Relaxed structures: Y6ScGaN8

Biaxial strain was applied to Y6ScGaN8 in the (001) plane. Positive strain is tensile. Indices refer to the conventional cell of the ordered crystal (P2/m). On the hexagonal axes of the simpler crystal in which Ga and Sc aren't told apart, (001) is of the type {0001}. The atoms and the rest of the lattice relaxed, so that the only stress is the imposed one.

Y6ScGaN8 (P2/m), -3% biaxial strain in the (001) plane, relaxed in r2SCAN (VASP):
{"group": "P2/m", "cell": {"a": 5.731, "b": 3.27, "c": 11.266, "beta": 99.09}, "sites": [["Ga", "1e", 0.5, 0.5, 0], ["N", "2m", 0.1275, 0, 0.3697], ["N", "2m", 0.3788, 0, 0.1079], ["N", "2n", 0.1158, 0.5, 0.8842], ["N", "2n", 0.3736, 0.5, 0.63], ["Sc", "1a", 0, 0, 0], ["Y", "1f", 0, 0.5, 0.5], ["Y", "1g", 0.5, 0, 0.5], ["Y", "2m", 0.2489, 0, 0.761], ["Y", "2n", 0.2537, 0.5, 0.2397]]}

Y6ScGaN8 (P2/m), -3% biaxial strain in the (001) plane, relaxed in PBEsol (VASP):
{"group": "P2/m", "cell": {"a": 5.689, "b": 3.247, "c": 11.185, "beta": 99.06}, "sites": [["Ga", "1e", 0.5, 0.5, 0], ["N", "2m", 0.1275, 0, 0.3697], ["N", "2m", 0.3784, 0, 0.1082], ["N", "2n", 0.1146, 0.5, 0.8841], ["N", "2n", 0.3731, 0.5, 0.63], ["Sc", "1a", 0, 0, 0], ["Y", "1f", 0, 0.5, 0.5], ["Y", "1g", 0.5, 0, 0.5], ["Y", "2m", 0.2483, 0, 0.7608], ["Y", "2n", 0.254, 0.5, 0.2396]]}

Y6ScGaN8 (P2/m), -1.5% biaxial strain in the (001) plane, relaxed in r2SCAN (VASP):
{"group": "P2/m", "cell": {"a": 5.819, "b": 3.321, "c": 11.188, "beta": 99.25}, "sites": [["Ga", "1e", 0.5, 0.5, 0], ["N", "2m", 0.1277, 0, 0.3699], ["N", "2m", 0.3786, 0, 0.1084], ["N", "2n", 0.1149, 0.5, 0.8838], ["N", "2n", 0.3737, 0.5, 0.6302], ["Sc", "1a", 0, 0, 0], ["Y", "1f", 0, 0.5, 0.5], ["Y", "1g", 0.5, 0, 0.5], ["Y", "2m", 0.2492, 0, 0.7613], ["Y", "2n", 0.2537, 0.5, 0.24]]}

Y6ScGaN8 (P2/m), -1.5% biaxial strain in the (001) plane, relaxed in PBEsol (VASP):
{"group": "P2/m", "cell": {"a": 5.777, "b": 3.298, "c": 11.102, "beta": 99.22}, "sites": [["Ga", "1e", 0.5, 0.5, 0], ["N", "2m", 0.1277, 0, 0.3699], ["N", "2m", 0.3781, 0, 0.1086], ["N", "2n", 0.1137, 0.5, 0.8837], ["N", "2n", 0.3732, 0.5, 0.6302], ["Sc", "1a", 0, 0, 0], ["Y", "1f", 0, 0.5, 0.5], ["Y", "1g", 0.5, 0, 0.5], ["Y", "2m", 0.2487, 0, 0.7612], ["Y", "2n", 0.254, 0.5, 0.2398]]}

Y6ScGaN8 (P2/m), +1.5% biaxial strain in the (001) plane, relaxed in r2SCAN (VASP):
{"group": "P2/m", "cell": {"a": 5.997, "b": 3.422, "c": 11.034, "beta": 99.56}, "sites": [["Ga", "1e", 0.5, 0.5, 0], ["N", "2m", 0.1282, 0, 0.3702], ["N", "2m", 0.378, 0, 0.1092], ["N", "2n", 0.1131, 0.5, 0.8831], ["N", "2n", 0.374, 0.5, 0.6306], ["Sc", "1a", 0, 0, 0], ["Y", "1f", 0, 0.5, 0.5], ["Y", "1g", 0.5, 0, 0.5], ["Y", "2m", 0.2501, 0, 0.7621], ["Y", "2n", 0.2535, 0.5, 0.2403]]}

Y6ScGaN8 (P2/m), +1.5% biaxial strain in the (001) plane, relaxed in PBEsol (VASP):
{"group": "P2/m", "cell": {"a": 5.953, "b": 3.398, "c": 10.937, "beta": 99.57}, "sites": [["Ga", "1e", 0.5, 0.5, 0], ["N", "2m", 0.1281, 0, 0.3703], ["N", "2m", 0.3774, 0, 0.1094], ["N", "2n", 0.1121, 0.5, 0.883], ["N", "2n", 0.3736, 0.5, 0.6306], ["Sc", "1a", 0, 0, 0], ["Y", "1f", 0, 0.5, 0.5], ["Y", "1g", 0.5, 0, 0.5], ["Y", "2m", 0.2497, 0, 0.762], ["Y", "2n", 0.2537, 0.5, 0.2401]]}

Y6ScGaN8 (P2/m), +3% biaxial strain in the (001) plane, relaxed in r2SCAN (VASP):
{"group": "P2/m", "cell": {"a": 6.085, "b": 3.473, "c": 10.957, "beta": 99.73}, "sites": [["Ga", "1e", 0.5, 0.5, 0], ["N", "2m", 0.1285, 0, 0.3704], ["N", "2m", 0.3775, 0, 0.1096], ["N", "2n", 0.1123, 0.5, 0.8827], ["N", "2n", 0.3743, 0.5, 0.6308], ["Sc", "1a", 0, 0, 0], ["Y", "1f", 0, 0.5, 0.5], ["Y", "1g", 0.5, 0, 0.5], ["Y", "2m", 0.2508, 0, 0.7625], ["Y", "2n", 0.2533, 0.5, 0.2405]]}

Y6ScGaN8 (P2/m), +3% biaxial strain in the (001) plane, relaxed in PBEsol (VASP):
{"group": "P2/m", "cell": {"a": 6.041, "b": 3.448, "c": 10.854, "beta": 99.75}, "sites": [["Ga", "1e", 0.5, 0.5, 0], ["N", "2m", 0.1284, 0, 0.3705], ["N", "2m", 0.3768, 0, 0.1098], ["N", "2n", 0.1114, 0.5, 0.8826], ["N", "2n", 0.3739, 0.5, 0.6308], ["Sc", "1a", 0, 0, 0], ["Y", "1f", 0, 0.5, 0.5], ["Y", "1g", 0.5, 0, 0.5], ["Y", "2m", 0.2505, 0, 0.7625], ["Y", "2n", 0.2535, 0.5, 0.2402]]}

Y6ScGaN8 (P2/m), +3% biaxial strain in the (001) plane, other dimensions held, relaxed in r2SCAN (VASP):
{"group": "P2/m", "cell": {"a": 6.085, "b": 3.473, "c": 11.12, "beta": 99.68}, "sites": [["Ga", "1e", 0.5, 0.5, 0], ["N", "2m", 0.1288, 0, 0.3706], ["N", "2m", 0.3781, 0, 0.1099], ["N", "2n", 0.111, 0.5, 0.8822], ["N", "2n", 0.3739, 0.5, 0.6306], ["Sc", "1a", 0, 0, 0], ["Y", "1f", 0, 0.5, 0.5], ["Y", "1g", 0.5, 0, 0.5], ["Y", "2m", 0.2499, 0, 0.7621], ["Y", "2n", 0.2536, 0.5, 0.2409]]}

Y6ScGaN8 (P2/m), +3% biaxial strain in the (001) plane, other dimensions held, relaxed in PBEsol (VASP):
{"group": "P2/m", "cell": {"a": 6.041, "b": 3.448, "c": 11.028, "beta": 99.67}, "sites": [["Ga", "1e", 0.5, 0.5, 0], ["N", "2m", 0.1287, 0, 0.3706], ["N", "2m", 0.3775, 0, 0.1101], ["N", "2n", 0.11, 0.5, 0.8821], ["N", "2n", 0.3735, 0.5, 0.6306], ["Sc", "1a", 0, 0, 0], ["Y", "1f", 0, 0.5, 0.5], ["Y", "1g", 0.5, 0, 0.5], ["Y", "2m", 0.2494, 0, 0.7619], ["Y", "2n", 0.2538, 0.5, 0.2406]]}
